Relaxed structures: Ti5CuSb3

In Ti5CuSb3, one Ti atom in 20 (8-fold site) was replaced by Nb or Mo. All runs used one cell of 36 atoms, in which the atoms and the lattice relaxed.

Nb substituting for Ti (8-fold site) in Ti5CuSb3 (P63/mcm), 1 in 20, relaxed in r2SCAN:
{"group": "P312", "cell": {"a": 8.149, "c": 10.969}, "sites": [["Cu", "1a", 0, 0, 0], ["Cu", "1b", 0, 0, 0.5], ["Cu", "2g", 0, 0, 0.2493], ["Nb", "1c", "1/3", "2/3", 0], ["Sb", "6l", 0.0001, 0.3832, 0.375], ["Sb", "6l", 0.3837, 0.0031, 0.874], ["Ti", "1d", "1/3", "2/3", 0.5], ["Ti", "1e", "2/3", "1/3", 0], ["Ti", "1f", "2/3", "1/3", 0.5], ["Ti", "2h", "1/3", "2/3", 0.2504], ["Ti", "2i", "2/3", "1/3", 0.2504], ["Ti", "6l", 0.0018, 0.2686, 0.1249], ["Ti", "6l", 0.2665, 0.0001, 0.6245]]}

Nb substituting for Ti (8-fold site) in Ti5CuSb3 (P63/mcm), 1 in 20, relaxed in PBEsol:
{"group": "P312", "cell": {"a": 8.081, "c": 10.875}, "sites": [["Cu", "1a", 0, 0, 0], ["Cu", "1b", 0, 0, 0.5], ["Cu", "2g", 0, 0, 0.2494], ["Nb", "1c", "1/3", "2/3", 0], ["Sb", "6l", 0.0001, 0.3829, 0.375], ["Sb", "6l", 0.3834, 0.0031, 0.874], ["Ti", "1d", "1/3", "2/3", 0.5], ["Ti", "1e", "2/3", "1/3", 0], ["Ti", "1f", "2/3", "1/3", 0.5], ["Ti", "2h", "1/3", "2/3", 0.2504], ["Ti", "2i", "2/3", "1/3", 0.2505], ["Ti", "6l", 0.0016, 0.2696, 0.1248], ["Ti", "6l", 0.2677, 0, 0.6245]]}

Nb substituting for Ti (8-fold site) in Ti5CuSb3 (P63/mcm), 1 in 20, relaxed in HSE06:
{"group": "P312", "cell": {"a": 8.11, "c": 10.926}, "sites": [["Cu", "1a", 0, 0, 0], ["Cu", "1b", 0, 0, 0.5], ["Cu", "2g", 0, 0, 0.249], ["Nb", "1c", "1/3", "2/3", 0], ["Sb", "6l", 0.0001, 0.3824, 0.375], ["Sb", "6l", 0.3825, 0.0029, 0.8741], ["Ti", "1d", "1/3", "2/3", 0.5], ["Ti", "1e", "2/3", "1/3", 0], ["Ti", "1f", "2/3", "1/3", 0.5], ["Ti", "2h", "1/3", "2/3", 0.2509], ["Ti", "2i", "2/3", "1/3", 0.2503], ["Ti", "6l", 0.0017, 0.271, 0.1251], ["Ti", "6l", 0.2688, 0.0001, 0.6245]]}

Mo substituting for Ti (8-fold site) in Ti5CuSb3 (P63/mcm), 1 in 20, relaxed in r2SCAN:
{"group": "P312", "cell": {"a": 8.134, "c": 10.951}, "sites": [["Cu", "1a", 0, 0, 0], ["Cu", "1b", 0, 0, 0.5], ["Cu", "2g", 0, 0, 0.2498], ["Mo", "1c", "1/3", "2/3", 0], ["Sb", "6l", 0.0006, 0.3834, 0.3751], ["Sb", "6l", 0.3835, 0.0014, 0.8758], ["Ti", "1d", "1/3", "2/3", 0.5], ["Ti", "1e", "2/3", "1/3", 0], ["Ti", "1f", "2/3", "1/3", 0.5], ["Ti", "2h", "1/3", "2/3", 0.2483], ["Ti", "2i", "2/3", "1/3", 0.2499], ["Ti", "6l", 0.0009, 0.2675, 0.1259], ["Ti", "6l", 0.2669, 0.0003, 0.6255]]}

Mo substituting for Ti (8-fold site) in Ti5CuSb3 (P63/mcm), 1 in 20, relaxed in PBEsol:
{"group": "P312", "cell": {"a": 8.068, "c": 10.858}, "sites": [["Cu", "1a", 0, 0, 0], ["Cu", "1b", 0, 0, 0.5], ["Cu", "2g", 0, 0, 0.2499], ["Mo", "1c", "1/3", "2/3", 0], ["Sb", "6l", 0.0006, 0.3831, 0.3752], ["Sb", "6l", 0.3834, 0.0013, 0.8757], ["Ti", "1d", "1/3", "2/3", 0.5], ["Ti", "1e", "2/3", "1/3", 0], ["Ti", "1f", "2/3", "1/3", 0.5], ["Ti", "2h", "1/3", "2/3", 0.2482], ["Ti", "2i", "2/3", "1/3", 0.2499], ["Ti", "6l", 0.0008, 0.2686, 0.1257], ["Ti", "6l", 0.2681, 0.0002, 0.6256]]}

Mo substituting for Ti (8-fold site) in Ti5CuSb3 (P63/mcm), 1 in 20, relaxed in HSE06:
{"group": "P312", "cell": {"a": 8.095, "c": 10.908}, "sites": [["Cu", "1a", 0, 0, 0], ["Cu", "1b", 0, 0, 0.5], ["Cu", "2g", 0, 0, 0.2494], ["Mo", "1c", "1/3", "2/3", 0], ["Sb", "6l", 0.0006, 0.3825, 0.3752], ["Sb", "6l", 0.3824, 0.0013, 0.8759], ["Ti", "1d", "1/3", "2/3", 0.5], ["Ti", "1e", "2/3", "1/3", 0], ["Ti", "1f", "2/3", "1/3", 0.5], ["Ti", "2h", "1/3", "2/3", 0.2487], ["Ti", "2i", "2/3", "1/3", 0.2497], ["Ti", "6l", 0.0011, 0.2701, 0.126], ["Ti", "6l", 0.2691, 0.0004, 0.6255]]}
